Orthorhombic Mn2Fe2InGa3 from first principles

This crystal was derived from MnFeGa2 (P4/mmm) by replacing 25% of the Ga by In in an ordered pattern.

Our DFT code relaxed the cell in PBEsol, with our DFT code's soft PAW datasets, plane waves to 420 eV, Gaussian smearing of 0.1 eV. That geometry also served for MS-PBEl (VASP). A copy was also relaxed with the machine-learned potential SevenNet-l3i5.

Computing times, on virtual CPUs of a shared AMD EPYC server
Method | k-points | One run
PBEsol (our DFT code) | 9×9×9 | 1.9 min on 1 CPU
MS-PBEl (VASP) | 9×9×9 | not given
r2SCAN (our DFT code) | 9×9×9 | 67 s on 2 CPUs
SevenNet-l3i5 | n/a | under 1 s on 1 CPU
PBEsol+DMFT (w2dynamics) | 8×8×8 | not given
One run is the wall time to compute the 8-atom cell from scratch, at fixed geometry with those k-points, plus any analysis of its bands, orbitals and charges, which differs between methods. DMFT's k-points and times are for primitive cells, which can have fewer atoms, and one run covers its bands and all the iterations of its loop.

The formation energy's elemental references include antiferromagnetic fcc Mn. MS-PBEl is a meta-GGA “made simple”, meant for molecules on metals. The density of states is a broadened average over interpolated bands, and can be 20% or more from the value at the Fermi level itself. Bulk Mn2Fe2InGa3 was computed with parallel spins. At its relaxed geometry under PBEsol, the lower of two antiparallel starts ends about 20 meV per magnetic atom lower, so the moment, gap and stability given are not the ground state's.

data_Mn2Fe2InGa3
_symmetry_space_group_name_H-M 'Fmmm'
_symmetry_Int_Tables_number 69
_cell_length_a 7.447
_cell_length_b 7.537
_cell_length_c 7.629
_cell_angle_alpha 90
_cell_angle_beta 90
_cell_angle_gamma 90
loop_
_atom_site_label
_atom_site_fract_x
_atom_site_fract_y
_atom_site_fract_z
Mn1 0.25 0 0.25
Fe1 0.25 0.25 0
In1 0 0 0.5
Ga1 0 0 0
Ga2 0 0.25 0.25

Property | PBEsol | SevenNet-l3i5 | MS-PBEl
Formation energy (eV/atom) | 0.023 | 0.013 | n/a
Spin moment per atom (μB) | 1.08 | n/a | 1.21
Volume per atom (Å³) | 13.38 | 14.13 | n/a
Bulk modulus (GPa) | 141 | 91 | n/a
Density of states within 0.4 eV of E_F (states/eV per atom) | 0.76 | n/a | 0.51
Shear modulus (GPa) | 66 | 38 | n/a

It has no band gap in PBEsol, and the states at the Fermi level are mainly Fe d and Mn d. Dynamical mean-field theory (PBEsol+DMFT in w2dynamics; U = 6.6 eV and J = 0.82 eV on Fe d; U = 6 eV and J = 0.76 eV on Mn d) describes the paramagnet at 600 K. Such results depend on U and J. The paramagnet is a bad metal, in which d electrons of Mn scatter too strongly to form quasiparticles, so it has no mass enhancement. It has unscreened d moments of up to 2.8 μB.

At 0 K, PBEsol finds no imaginary vibration at the zone centre. In PBEsol it is unstable against its elements.